Trigonal Zn6S2Se3Te from first principles

The starting structure is that of ZnS (P6_3mc), with 1/2 of the S replaced by Se and 1/6 of the S replaced by Te in one ordered arrangement.

Method
The geometry is from PBEsol (Quantum ESPRESSO, 45 Ry cutoff) under symmetry constraints. Single-point runs followed with the hybrid HSE06@PBE (GPAW) and PBE+D3(BJ)+U (VASP; U = 5 eV on Zn d).

Computing times, on virtual CPUs of a shared server
Method | k-points | One run
PBEsol (Quantum ESPRESSO) | 8×8×2 | 2.6 min on 6 CPUs
PBE+D3(BJ)+U (VASP) | 8×8×2 | not given
r2SCAN (VASP) | 8×8×2 | not given
HSE06@PBE (GPAW) | 5×5×1 | not given
One run is the wall time to compute the 12-atom cell from scratch, at fixed geometry with those k-points, plus any analysis of its bands, orbitals and charges, which differs between methods.

Spin-orbit coupling is left out of the properties listed below, though the crystal holds Te. The formation energy's elemental references include the S8 molecule.

Properties
Band gap (eV): PBEsol gives 0.26, HSE06@PBE gives 1.17, PBE+D3(BJ)+U gives 0.56
Formation energy (eV/atom): PBEsol gives −0.634
Volume per atom (Å³): PBEsol gives 22.13
Harmonic-mean electron mass (m_e): PBE+D3(BJ)+U gives 0.145

The PBEsol gap is so narrow that the bands may be crossed or inverted. Local-orbital revPBE+D3(BJ) in the program CP2K has no result, as it failed a test of convergence.

Stability
At 0 K, the machine-learned potential MACE-MPA-0 finds no imaginary vibration in a supercell of 48 atoms.

Structure
data_Zn6S2Se3Te
_symmetry_space_group_name_H-M 'P3m1'
_symmetry_Int_Tables_number 156
_cell_length_a 3.961
_cell_length_b 3.961
_cell_length_c 19.539
_cell_angle_alpha 90
_cell_angle_beta 90
_cell_angle_gamma 120
loop_
_atom_site_label
_atom_site_fract_x
_atom_site_fract_y
_atom_site_fract_z
S1 0.3333 0.6667 0.2887
S2 0 0 0.7997
Zn1 0 0 0.0019
Zn2 0.3333 0.6667 0.1697
Zn3 0 0 0.3232
Zn4 0.3333 0.6667 0.491
Zn5 0 0 0.6818
Zn6 0.3333 0.6667 0.8341
Se1 0 0 0.1268
Se2 0 0 0.4486
Se3 0.3333 0.6667 0.9595
Te1 0.3333 0.6667 0.6249